Relaxed structures: Pd2Ni2GeSi

In Pd2Ni2GeSi, every Si atom was replaced by Ti or Ta. Each began in the structure of Pd2Ni2GeSi, and the atoms and the lattice relaxed within its symmetry.

Pd2Ni2GeSi (P4mm), relaxed in PBEsol (VASP):
{"group": "P4mm", "cell": {"a": 3.545, "c": 6.14}, "sites": [["Ge", "1a", 0, 0, 0.7467], ["Ni", "2c", 0, 0.5, 0.9995], ["Pd", "1a", 0, 0, 0.3474], ["Pd", "1b", 0.5, 0.5, 0.6202], ["Si", "1b", 0.5, 0.5, 0.2345]]}

Pd2Ni2GeSi (P4mm), relaxed in BEEF-vdW (VASP):
{"group": "P4mm", "cell": {"a": 3.61, "c": 6.257}, "sites": [["Ge", "1a", 0, 0, 0.7478], ["Ni", "2c", 0, 0.5, 0.0004], ["Pd", "1a", 0, 0, 0.3472], ["Pd", "1b", 0.5, 0.5, 0.6187], ["Si", "1b", 0.5, 0.5, 0.2332]]}

Pd2Ni2GeTi (P4mm), unstable to distortion according to a learned potential, relaxed in PBEsol (VASP):
{"group": "P4mm", "cell": {"a": 3.587, "c": 6.361}, "sites": [["Ge", "1a", 0, 0, 0.7395], ["Ni", "2c", 0, 0.5, 0.9915], ["Pd", "1a", 0, 0, 0.3501], ["Pd", "1b", 0.5, 0.5, 0.6351], ["Ti", "1b", 0.5, 0.5, 0.2399]]}

Pd2Ni2GeTi (P4mm), unstable to distortion according to a learned potential, relaxed in BEEF-vdW (VASP):
{"group": "P4mm", "cell": {"a": 3.653, "c": 6.516}, "sites": [["Ge", "1a", 0, 0, 0.7407], ["Ni", "2c", 0, 0.5, 0.9917], ["Pd", "1a", 0, 0, 0.3514], ["Pd", "1b", 0.5, 0.5, 0.6334], ["Ti", "1b", 0.5, 0.5, 0.2387]]}

Pd2Ni2GeTa (P4mm), unstable to distortion according to a learned potential, relaxed in PBEsol (VASP):
{"group": "P4mm", "cell": {"a": 3.411, "c": 7.284}, "sites": [["Ge", "1a", 0, 0, 0.7444], ["Ni", "2c", 0, 0.5, 0.9704], ["Pd", "1a", 0, 0, 0.4032], ["Pd", "1b", 0.5, 0.5, 0.6323], ["Ta", "1b", 0.5, 0.5, 0.2269]]}

Pd2Ni2GeTa (P4mm), unstable to distortion according to a learned potential, relaxed in BEEF-vdW (VASP):
{"group": "P4mm", "cell": {"a": 3.481, "c": 7.405}, "sites": [["Ge", "1a", 0, 0, 0.745], ["Ni", "2c", 0, 0.5, 0.972], ["Pd", "1a", 0, 0, 0.4003], ["Pd", "1b", 0.5, 0.5, 0.6327], ["Ta", "1b", 0.5, 0.5, 0.2257]]}
